Relaxed structures: ZrIrSi

Films of ZrIrSi with (100) faces were cut to different thicknesses. Each has the bulk's composition, and bare surfaces. The in-plane lattice was held at the bulk's, and all atoms relaxed.

The (100) surface of ZrIrSi (Pnma), 6.5 Å film, relaxed in r2SCAN:
12
Lattice="3.9623 0 0 0 7.395 0 0 0 19.1526" pbc="T T F"
Si 0.991 3.19 6.48
Ir 2.972 4.055 7.259
Zr 2.972 1.403 7.782
Zr 0.991 5.831 8
Ir 0.991 3.192 9.122
Si 0.991 0.816 9.553
Si 2.972 4.514 9.6
Ir 2.972 6.889 10.031
Zr 2.972 2.134 11.152
Zr 0.991 5.101 11.37
Ir 0.991 0.358 11.894
Si 2.972 6.888 12.673

The (100) surface of ZrIrSi (Pnma), 6.5 Å film, relaxed in PBEsol:
12
Lattice="3.9409 0 0 0 7.3669 0 0 0 19.1526" pbc="T T F"
Si 0.985 3.135 6.51
Ir 2.956 4.051 7.277
Zr 2.956 1.388 7.788
Zr 0.985 5.824 8
Ir 0.985 3.192 9.123
Si 0.985 0.827 9.542
Si 2.956 4.511 9.611
Ir 2.956 6.876 10.03
Zr 2.956 2.141 11.153
Zr 0.985 5.071 11.364
Ir 0.985 0.367 11.875
Si 2.956 6.818 12.643

The (100) surface of ZrIrSi (Pnma), 9.8 Å film, relaxed in r2SCAN:
18
Lattice="3.9623 0 0 0 7.395 0 0 0 22.413" pbc="T T F"
Si 0.991 3.167 6.514
Ir 2.972 4.135 7.205
Zr 2.972 1.403 7.767
Zr 0.991 5.943 7.894
Ir 0.991 3.267 9.099
Si 2.972 4.655 9.453
Si 0.991 0.807 9.619
Ir 2.972 6.931 10.237
Zr 2.972 2.27 11.05
Zr 0.991 5.125 11.363
Ir 0.991 0.464 12.176
Si 2.972 6.588 12.794
Si 0.991 2.74 12.96
Ir 2.972 4.128 13.314
Zr 2.972 1.452 14.519
Zr 0.991 5.992 14.646
Ir 0.991 3.26 15.208
Si 2.972 4.228 15.899

The (100) surface of ZrIrSi (Pnma), 9.8 Å film, relaxed in PBEsol:
18
Lattice="3.9409 0 0 0 7.3669 0 0 0 22.413" pbc="T T F"
Si 0.985 3.121 6.533
Ir 2.956 4.121 7.225
Zr 2.956 1.393 7.798
Zr 0.985 5.934 7.932
Ir 0.985 3.245 9.091
Si 2.956 4.635 9.48
Si 0.985 0.818 9.637
Ir 2.956 6.912 10.244
Zr 2.956 2.276 11.055
Zr 0.985 5.091 11.358
Ir 0.985 0.455 12.169
Si 2.956 6.549 12.776
Si 0.985 2.732 12.933
Ir 2.956 4.122 13.322
Zr 2.956 1.433 14.481
Zr 0.985 5.974 14.615
Ir 0.985 3.246 15.188
Si 2.956 4.246 15.88

The (100) surface of ZrIrSi (Pnma), 13.0 Å film, relaxed in r2SCAN:
24
Lattice="3.9623 0 0 0 7.395 0 0 0 25.6733" pbc="T T F"
Si 0.991 3.195 6.437
Ir 2.972 4.114 7.17
Zr 2.972 1.41 7.791
Zr 0.991 5.914 7.923
Ir 0.991 3.19 9.024
Si 2.972 4.591 9.448
Si 0.991 0.796 9.646
Ir 2.972 6.893 10.201
Zr 2.972 2.279 11.079
Zr 0.991 5.029 11.329
Ir 0.991 0.454 12.179
Si 2.972 6.504 12.641
Si 0.991 2.807 13.032
Ir 2.972 4.152 13.494
Zr 2.972 1.332 14.344
Zr 0.991 5.977 14.595
Ir 0.991 3.196 15.472
Si 2.972 4.493 16.027
Si 0.991 0.894 16.225
Ir 2.972 6.888 16.649
Zr 2.972 2.217 17.75
Zr 0.991 5.108 17.882
Ir 0.991 0.416 18.503
Si 2.972 6.893 19.236

The (100) surface of ZrIrSi (Pnma), 13.0 Å film, relaxed in PBEsol:
24
Lattice="3.9409 0 0 0 7.3669 0 0 0 25.6733" pbc="T T F"
Si 0.985 3.14 6.474
Ir 2.956 4.101 7.202
Zr 2.956 1.401 7.831
Zr 0.985 5.907 7.97
Ir 0.985 3.18 9.036
Si 2.956 4.577 9.483
Si 0.985 0.809 9.672
Ir 2.956 6.878 10.214
Zr 2.956 2.284 11.096
Zr 0.985 5.003 11.343
Ir 0.985 0.449 12.176
Si 2.956 6.471 12.648
Si 0.985 2.788 13.026
Ir 2.956 4.132 13.497
Zr 2.956 1.32 14.331
Zr 0.985 5.967 14.578
Ir 0.985 3.195 15.459
Si 2.956 4.492 16.001
Si 0.985 0.894 16.191
Ir 2.956 6.863 16.638
Zr 2.956 2.224 17.703
Zr 0.985 5.085 17.842
Ir 0.985 0.418 18.472
Si 2.956 6.824 19.199
